Ga3SbN3As (P3m1)

Ga3SbN3As was derived from Ga3AlN3As (P3m1; itself made from GaN by substitution) by replacing Al by Sb.

How was it computed?
The geometry is from r2SCAN (our DFT code, 500 eV cutoff) under symmetry constraints. Values from the hybrid HSE06 (our DFT code), PBEsol (our DFT code) and the machine-learned potential MACE-MPA-0 follow a separate relaxation.

Computing times, on virtual CPUs of a shared AMD EPYC server
Method | k-points | One run
r2SCAN (our DFT code) | 13×13×3 | 65 s on 1 CPU
r2SCAN (VASP) | 13×13×3 | not given
PBEsol (our DFT code) | 13×13×3 | 53 s on 1 CPU
r2SCAN+SOC (our DFT code) | 13×13×3 | 3.5 min on 1 CPU
r2SCAN-L (VASP) | 13×13×3 | not given
HSE06 (our DFT code) | 11×11×3 | 64 s on 6 CPUs
MACE-MPA-0 | n/a | under 1 s on 1 CPU
One run is the wall time to compute the 8-atom cell from scratch, at fixed geometry with those k-points, plus any analysis of its bands, orbitals and charges, which differs between methods.

HSE06 tends to make a metal's bands too wide and its moments too large, so a GGA is often nearer to measurement. The density of states is a broadened average over interpolated bands, and can be 20% or more from the value at the Fermi level itself.

Where are the atoms?
The crystal is trigonal (P3m1). Its primitive cell in POSCAR format:
Ga3SbN3As
1.0
2.8336 1.636 0
-2.8336 1.636 0
0 0 13.6815
N Sb Ga As
3 1 3 1
Direct
0.6667 0.3333 0.354
0.3333 0.6667 0.1672
0.6667 0.3333 0.9803
0.3333 0.6667 0.4412
0.6667 0.3333 0.2126
0.6667 0.3333 0.8384
0.3333 0.6667 0.0253
0.3333 0.6667 0.731

What is known of its stability?
At 0 K, r2SCAN finds no imaginary vibration at the zone centre, though PBEsol finds almost no stiffness against one strain.

What does the calculation predict?
Property | Method and value
Formation energy (eV/atom) | r2SCAN gives −0.116, HSE06 gives −0.032, PBEsol gives −0.101, MACE-MPA-0 gives −0.080
Volume per atom (Å³) | r2SCAN gives 15.86, HSE06 gives 15.83, PBEsol gives 15.39, MACE-MPA-0 gives 16.12
Density of states at E_F (states/eV per atom) | r2SCAN gives 0.22, HSE06 gives 0.19, PBEsol gives 0.23
Highest phonon at Γ (cm⁻¹) | r2SCAN gives 713, HSE06 gives 734, PBEsol gives 701, MACE-MPA-0 gives 613

It has no band gap in r2SCAN. It has none in HSE06 either.